Relaxed structures: Ca2La2Ru

In Ca2La2Ru, one Ru atom in 6 was replaced by Fe, Ni or Ir. All runs used one cell of 30 atoms, in which the atoms and the lattice relaxed.

Ca2La2Ru (P2/m), relaxed in r2SCAN:
{"group": "P2/m", "cell": {"a": 5.454, "b": 5.45, "c": 5.996, "beta": 90.06}, "sites": [["Ca", "1a", 0, 0, 0], ["Ca", "1e", 0.5, 0.5, 0], ["La", "1f", 0, 0.5, 0.5], ["La", "1g", 0.5, 0, 0.5], ["Ru", "1c", 0, 0, 0.5]]}

Ca2La2Ru (P2/m), relaxed in PBEsol:
{"group": "P2/m", "cell": {"a": 5.386, "b": 5.386, "c": 5.856, "beta": 90.03}, "sites": [["Ca", "1a", 0, 0, 0], ["Ca", "1e", 0.5, 0.5, 0], ["La", "1f", 0, 0.5, 0.5], ["La", "1g", 0.5, 0, 0.5], ["Ru", "1c", 0, 0, 0.5]]}

Fe substituting for Ru in Ca2La2Ru (P2/m), 1 in 6, relaxed in r2SCAN (doubtful: the cells may differ in a second way, such as a distortion that only some of them made, so their differences needn't come from the stated change):
30
Lattice="-5.4567 5.4633 5.9617 -5.4704 -5.4741 5.9591 5.479 0.0098 11.9349" pbc="T T T"
Fe -0.285 -0.306 2.983
La -2.557 -0.029 2.974
Ca -5.437 -5.443 5.953
Ca -2.672 -2.673 5.961
Ca -5.432 0.013 5.959
Ca 0.032 0.036 5.964
Ca -2.686 2.78 5.957
La -5.438 -2.697 8.932
La 0.014 -2.676 8.947
Ru -5.576 -0.208 8.938
La -8.137 0.023 8.933
La -2.689 0.035 8.948
La 2.799 0.029 8.938
La -5.481 2.898 8.931
Ru -0.128 -0.144 8.95
Ca -2.673 -2.675 11.925
Ca -5.451 0.015 11.918
Ca 0.043 0.026 11.935
Ca -2.677 2.779 11.924
La -5.447 -2.674 14.901
La 0.053 -2.681 14.912
Ru -5.61 -0.148 14.898
Ru -0.155 -0.114 14.918
La -8.182 0.023 14.902
La -2.651 0.024 14.907
La 0.064 2.777 14.905
Ca -2.674 -2.683 17.88
Ca -5.438 0.02 17.881
Ca -2.659 2.785 17.873
Ru -5.59 -0.144 20.87

Fe substituting for Ru in Ca2La2Ru (P2/m), 1 in 6, relaxed in PBEsol:
30
Lattice="-5.3633 5.3626 5.8474 -5.3672 -5.3652 5.8461 5.3734 0.0033 11.701" pbc="T T T"
Fe -0.236 -0.257 2.921
La -2.54 -0.02 2.913
Ca -5.345 -5.347 5.845
Ca -2.645 -2.653 5.839
Ca -5.339 0.004 5.844
Ca 0.015 0.021 5.839
Ca -2.66 2.709 5.838
La -5.338 -2.691 8.755
La -0.015 -2.668 8.781
Ru -5.373 -0.152 8.765
La -8.025 0.009 8.758
La -2.684 0.02 8.773
Ru 0.013 -0.04 8.772
La 2.7 0.014 8.772
La -5.379 2.81 8.754
Ca -2.669 -2.653 11.706
Ca -5.367 0.003 11.688
Ca 0.021 0.017 11.704
Ca -2.674 2.703 11.704
La -5.381 -2.659 14.624
La 0.038 -2.664 14.624
La -8.09 0.014 14.616
Ru -5.385 -0.027 14.607
La -2.651 0.013 14.619
Ru -0.099 -0.014 14.628
La 0.039 2.685 14.619
Ca -2.659 -2.653 17.533
Ca -5.366 0.013 17.534
Ca -2.65 2.701 17.532
Ru -5.386 -0.02 20.464

Ni substituting for Ru in Ca2La2Ru (P2/m), 1 in 6, relaxed in r2SCAN (doubtful: the cells may differ in a second way, such as a distortion that only some of them made, so their differences needn't come from the stated change):
{"group": "C2/m", "cell": {"a": 16.24, "b": 10.883, "c": 13.159, "beta": 112.52}, "sites": [["Ca", "4f", 0.25, 0.25, 0.5], ["Ca", "4i", 0.0814, 0, 0.3332], ["Ca", "4i", 0.0826, 0.5, 0.3333], ["Ca", "4i", 0.2489, 0, 0.9992], ["Ca", "8j", 0.0859, 0.2522, 0.8344], ["La", "2a", 0, 0, 0], ["La", "2b", 0, 0.5, 0], ["La", "4h", 0, 0.2527, 0.5], ["La", "4i", 0.1684, 0.5, 0.6673], ["La", "4i", 0.17, 0, 0.6703], ["La", "8j", 0.1644, 0.2488, 0.1678], ["Ni", "2c", 0, 0, 0.5], ["Ru", "2d", 0, 0.5, 0.5], ["Ru", "4i", 0.1748, 0, 0.1758], ["Ru", "4i", 0.1792, 0.5, 0.1793]]}

Ni substituting for Ru in Ca2La2Ru (P2/m), 1 in 6, relaxed in PBEsol:
{"group": "C2/m", "cell": {"a": 15.927, "b": 10.754, "c": 12.872, "beta": 112.31}, "sites": [["Ca", "4f", 0.25, 0.25, 0.5], ["Ca", "4i", 0.0813, 0, 0.3335], ["Ca", "4i", 0.0826, 0.5, 0.3331], ["Ca", "4i", 0.249, 0, 0.9994], ["Ca", "8j", 0.0854, 0.2519, 0.834], ["La", "2a", 0, 0, 0], ["La", "2b", 0, 0.5, 0], ["La", "4h", 0, 0.2518, 0.5], ["La", "4i", 0.168, 0.5, 0.6666], ["La", "4i", 0.1686, 0, 0.6688], ["La", "8j", 0.1648, 0.2493, 0.1675], ["Ni", "2c", 0, 0, 0.5], ["Ru", "2d", 0, 0.5, 0.5], ["Ru", "4i", 0.1693, 0, 0.1706], ["Ru", "4i", 0.1754, 0.5, 0.1754]]}

Ir substituting for Ru in Ca2La2Ru (P2/m), 1 in 6, relaxed in r2SCAN:
{"group": "C2/m", "cell": {"a": 16.223, "b": 10.956, "c": 13.138, "beta": 112.52}, "sites": [["Ca", "4f", 0.25, 0.25, 0.5], ["Ca", "4i", 0.0813, 0, 0.3341], ["Ca", "4i", 0.0825, 0.5, 0.3326], ["Ca", "4i", 0.2494, 0, 0.9999], ["Ca", "8j", 0.0854, 0.2513, 0.8348], ["Ir", "2c", 0, 0, 0.5], ["La", "2a", 0, 0, 0], ["La", "2b", 0, 0.5, 0], ["La", "4h", 0, 0.2547, 0.5], ["La", "4i", 0.1692, 0.5, 0.6677], ["La", "4i", 0.1698, 0, 0.67], ["La", "8j", 0.1649, 0.2496, 0.1675], ["Ru", "2d", 0, 0.5, 0.5], ["Ru", "4i", 0.1641, 0.5, 0.1639], ["Ru", "4i", 0.1746, 0, 0.1757]]}

Ir substituting for Ru in Ca2La2Ru (P2/m), 1 in 6, relaxed in PBEsol:
{"group": "C2/m", "cell": {"a": 15.932, "b": 10.822, "c": 12.875, "beta": 112.23}, "sites": [["Ca", "4f", 0.25, 0.25, 0.5], ["Ca", "4i", 0.0815, 0, 0.3336], ["Ca", "4i", 0.0825, 0.5, 0.3324], ["Ca", "4i", 0.2496, 0, 0.0002], ["Ca", "8j", 0.0852, 0.2509, 0.8345], ["Ir", "2c", 0, 0, 0.5], ["La", "2a", 0, 0, 0], ["La", "2b", 0, 0.5, 0], ["La", "4h", 0, 0.2545, 0.5], ["La", "4i", 0.1686, 0.5, 0.6672], ["La", "4i", 0.1702, 0, 0.67], ["La", "8j", 0.165, 0.2495, 0.167], ["Ru", "2d", 0, 0.5, 0.5], ["Ru", "4i", 0.1645, 0.5, 0.1642], ["Ru", "4i", 0.1704, 0, 0.1713]]}
